Relaxed structures: PtGe3Se3Te

A uniaxial stress strained PtGe3Se3Te along [110]. Positive strain is tensile. The atoms and the rest of the lattice relaxed, so that the only stress is the imposed one.

PtGe3Se3Te (P4/mmm), unstable to distortion according to a learned potential, relaxed in r2SCAN (VASP):
{"group": "P4/mmm", "cell": {"a": 5.593, "c": 5.5}, "sites": [["Ge", "1a", 0, 0, 0], ["Ge", "2e", 0, 0.5, 0.5], ["Pt", "1c", 0.5, 0.5, 0], ["Se", "1b", 0, 0, 0.5], ["Se", "2f", 0, 0.5, 0], ["Te", "1d", 0.5, 0.5, 0.5]]}

PtGe3Se3Te (P4/mmm), -2% uniaxial strain along [110], relaxed in r2SCAN (VASP):
{"group": "Cmmm", "cell": {"a": 7.752, "b": 8.009, "c": 5.503}, "sites": [["Ge", "2a", 0, 0, 0], ["Ge", "4f", 0.25, 0.25, 0.5], ["Pt", "2b", 0, 0.5, 0], ["Se", "2d", 0, 0, 0.5], ["Se", "4e", 0.25, 0.25, 0], ["Te", "2c", 0, 0.5, 0.5]]}

PtGe3Se3Te (P4/mmm), -2% uniaxial strain along [110], relaxed in PBEsol (Quantum ESPRESSO):
{"group": "Cmmm", "cell": {"a": 7.666, "b": 7.931, "c": 5.466}, "sites": [["Ge", "2a", 0, 0, 0], ["Ge", "4f", 0.25, 0.25, 0.5], ["Pt", "2b", 0, 0.5, 0], ["Se", "2d", 0, 0, 0.5], ["Se", "4e", 0.25, 0.25, 0], ["Te", "2c", 0, 0.5, 0.5]]}

PtGe3Se3Te (P4/mmm), -1% uniaxial strain along [110], relaxed in r2SCAN (VASP):
{"group": "Cmmm", "cell": {"a": 7.831, "b": 7.959, "c": 5.502}, "sites": [["Ge", "2a", 0, 0, 0], ["Ge", "4f", 0.25, 0.25, 0.5], ["Pt", "2b", 0, 0.5, 0], ["Se", "2d", 0, 0, 0.5], ["Se", "4e", 0.25, 0.25, 0], ["Te", "2c", 0, 0.5, 0.5]]}

PtGe3Se3Te (P4/mmm), -1% uniaxial strain along [110], relaxed in PBEsol (Quantum ESPRESSO):
{"group": "Cmmm", "cell": {"a": 7.744, "b": 7.876, "c": 5.465}, "sites": [["Ge", "2a", 0, 0, 0], ["Ge", "4f", 0.25, 0.25, 0.5], ["Pt", "2b", 0, 0.5, 0], ["Se", "2d", 0, 0, 0.5], ["Se", "4e", 0.25, 0.25, 0], ["Te", "2c", 0, 0.5, 0.5]]}

PtGe3Se3Te (P4/mmm), +1% uniaxial strain along [110], relaxed in r2SCAN (VASP):
{"group": "Cmmm", "cell": {"a": 7.862, "b": 7.989, "c": 5.498}, "sites": [["Ge", "2a", 0, 0, 0], ["Ge", "4f", 0.25, 0.25, 0.5], ["Pt", "2b", 0, 0.5, 0], ["Se", "2d", 0, 0, 0.5], ["Se", "4e", 0.25, 0.25, 0], ["Te", "2c", 0, 0.5, 0.5]]}

PtGe3Se3Te (P4/mmm), +1% uniaxial strain along [110], relaxed in PBEsol (Quantum ESPRESSO):
{"group": "Cmmm", "cell": {"a": 7.77, "b": 7.901, "c": 5.462}, "sites": [["Ge", "2a", 0, 0, 0], ["Ge", "4f", 0.25, 0.25, 0.5], ["Pt", "2b", 0, 0.5, 0], ["Se", "2d", 0, 0, 0.5], ["Se", "4e", 0.25, 0.25, 0], ["Te", "2c", 0, 0.5, 0.5]]}

PtGe3Se3Te (P4/mmm), +2% uniaxial strain along [110], relaxed in r2SCAN (VASP):
{"group": "Cmmm", "cell": {"a": 7.815, "b": 8.068, "c": 5.496}, "sites": [["Ge", "2a", 0, 0, 0], ["Ge", "4f", 0.25, 0.25, 0.5], ["Pt", "2b", 0, 0.5, 0], ["Se", "2d", 0, 0, 0.5], ["Se", "4e", 0.25, 0.25, 0], ["Te", "2c", 0, 0.5, 0.5]]}

PtGe3Se3Te (P4/mmm), +2% uniaxial strain along [110], relaxed in PBEsol (Quantum ESPRESSO):
{"group": "Cmmm", "cell": {"a": 7.717, "b": 7.979, "c": 5.46}, "sites": [["Ge", "2a", 0, 0, 0], ["Ge", "4f", 0.25, 0.25, 0.5], ["Pt", "2b", 0, 0.5, 0], ["Se", "2d", 0, 0, 0.5], ["Se", "4e", 0.25, 0.25, 0], ["Te", "2c", 0, 0.5, 0.5]]}

PtGe3Se3Te (P4/mmm), +2% uniaxial strain along [110], other dimensions held, relaxed in r2SCAN (VASP):
{"group": "Cmmm", "cell": {"a": 7.91, "b": 8.068, "c": 5.5}, "sites": [["Ge", "2a", 0, 0, 0], ["Ge", "4f", 0.25, 0.25, 0.5], ["Pt", "2b", 0, 0.5, 0], ["Se", "2d", 0, 0, 0.5], ["Se", "4e", 0.25, 0.25, 0], ["Te", "2c", 0, 0.5, 0.5]]}

PtGe3Se3Te (P4/mmm), +2% uniaxial strain along [110], other dimensions held, relaxed in PBEsol (Quantum ESPRESSO):
{"group": "Cmmm", "cell": {"a": 7.822, "b": 7.979, "c": 5.464}, "sites": [["Ge", "2a", 0, 0, 0], ["Ge", "4f", 0.25, 0.25, 0.5], ["Pt", "2b", 0, 0.5, 0], ["Se", "2d", 0, 0, 0.5], ["Se", "4e", 0.25, 0.25, 0], ["Te", "2c", 0, 0.5, 0.5]]}
